Crystal record: Nb3CrAl2Si2 (P3m1)

This crystal was built from Nb3CrAl2C2 (P3m1) by replacing C by Si.

Method
Structure relaxed by PBEsol in our DFT code. Relaxed separately: the hybrid HSE06 (our DFT code), the machine-learned potential PET-OMat-S and MS0 (VASP).

Computing times, on virtual CPUs of a shared AMD EPYC server
Method | k-points | One run
PBEsol (our DFT code) | 14×14×3 | 42 s on 1 CPU
r2SCAN (our DFT code) | 14×14×3 | 47 s on 1 CPU
MS0 (VASP) | 14×14×3 | not given
HSE06 (our DFT code) | 11×11×3 | 71 s on 6 CPUs
PET-OMat-S | n/a | under 1 s on 1 CPU
One run is the wall time to compute the 8-atom cell from scratch, at fixed geometry with those k-points, plus any analysis of its bands, orbitals and charges, which differs between methods.

The properties listed below are for a state with no moment on Cr. HSE06 tends to make a metal's bands too wide and its moments too large, so a GGA is often nearer to measurement. MS0 is the first meta-GGA “made simple”. The density of states is a broadened average over interpolated bands, and can be 20% or more from the value at the Fermi level itself.

Properties
Formation energy (eV/atom): PBEsol gives −0.042, HSE06 gives 0.026, PET-OMat-S gives −0.048, MS0 gives 0.084
Volume per atom (Å³): PBEsol gives 16.48, HSE06 gives 16.52, PET-OMat-S gives 17.02, MS0 gives 16.61
Bulk modulus (GPa): PBEsol gives 139, PET-OMat-S gives 133
Density of states at E_F (states/eV per atom): PBEsol gives 0.64, HSE06 gives 0.47, MS0 gives 0.56
Shear modulus (GPa): PBEsol gives 57, PET-OMat-S gives 58
Debye temperature from elasticity (K): PBEsol gives 418, PET-OMat-S gives 425
Highest phonon at Γ (cm⁻¹): PBEsol gives 455, PET-OMat-S gives 437

It has no band gap in PBEsol, and the states at the Fermi level are mainly Nb d and Cr d. It has none in HSE06 either.

Stability
At 0 K, PBEsol finds no imaginary vibration at the zone centre.

Structure
The crystal is trigonal (P3m1). Its primitive cell in POSCAR format:
Nb3CrAl2Si2
1.0
3.4163 0 0
-1.7081 2.9586 0
0 0 13.0407
Si Al Cr Nb
2 2 1 3
Direct
0.6667 0.3333 0.4285
0.6667 0.3333 0.9019
0 0 0.6895
0.3333 0.6667 0.1657
0.3333 0.6667 0.8152
0 0 0.0163
0 0 0.315
0.3333 0.6667 0.5421